CuZn7C2 (P4/mmm)

CuZn7C2 was modelled from VMn7N2 (P4/mmm; itself made from Mn4N by substitution) by replacing N by C, then replacing V by Cu, then replacing Mn by Zn.

How was it computed?
We optimised the atoms and lattice with plane-wave LDA, keeping the symmetry. For comparison we relaxed it with the machine-learned potential PET-OMat-S.

Computing times, on virtual CPUs of a shared Intel Xeon (Granite Rapids) server
Method | k-points | One run
LDA | 6×6×9 | 83 s on 1 CPU
r2SCAN | 6×6×9 | 52 s on 1 CPU
PET-OMat-S | n/a | under 1 s on 1 CPU
One run is the wall time to compute the 10-atom cell from scratch, at fixed geometry with those k-points, plus any analysis of its bands, orbitals and charges, which differs between methods.

A machine-learned potential finds that this structure, once disturbed, distorts and gains at least 78 meV per atom. The density of states is a broadened average over interpolated bands, and can be 20% or more from the value at the Fermi level itself. The formation energy's elemental references include diamond-cubic C.

Where are the atoms?
data_CuZn7C2
_symmetry_space_group_name_H-M 'P4/mmm'
_symmetry_Int_Tables_number 123
_cell_length_a 5.765
_cell_length_b 5.765
_cell_length_c 3.89
_cell_angle_alpha 90
_cell_angle_beta 90
_cell_angle_gamma 90
loop_
_atom_site_label
_atom_site_fract_x
_atom_site_fract_y
_atom_site_fract_z
C1 0 0 0.5
C2 0.5 0.5 0.5
Cu1 0 0 0
Zn1 0 0.5 0
Zn2 0.2472 0.2472 0.5
Zn3 0.5 0.5 0

What does the calculation predict?
Property | Method and value
Formation energy (eV/atom) | LDA gives 0.610, PET-OMat-S gives 0.538
Volume per atom (Å³) | LDA gives 12.93, PET-OMat-S gives 14.34
Density of states at E_F (states/eV per atom) | LDA gives 0.33

It has no band gap in LDA. With 9×9×12 k-points in place of 6×6×9, LDA gives a density of states at E_F of 0.37 states/eV per atom.

What is known of its stability?
At 0 K, PET-OMat-S finds it unstable, with imaginary vibration at the zone centre (down to 86i cm⁻¹). In LDA it is unstable against its elements.